Relaxed structures: KI

In KI, every K atom was replaced by Na, Rb or Cs. Each began in the structure of KI, and the atoms and the lattice relaxed within its symmetry.

KI (Fm-3m), relaxed in LDA (Quantum ESPRESSO):
{"group": "Fm-3m", "cell": {"a": 6.813}, "sites": [["I", "4b", 0, 0, 0.5], ["K", "4a", 0, 0, 0]]}

RbI (Fm-3m), held on the lattice of KI, relaxed in PBEsol (VASP):
{"group": "Fm-3m", "cell": {"a": 7.015}, "sites": [["I", "4b", 0, 0, 0.5], ["Rb", "4a", 0, 0, 0]]}

RbI (Fm-3m), held on the lattice of KI, relaxed in LDA (Quantum ESPRESSO):
{"group": "Fm-3m", "cell": {"a": 6.813}, "sites": [["I", "4b", 0, 0, 0.5], ["Rb", "4a", 0, 0, 0]]}
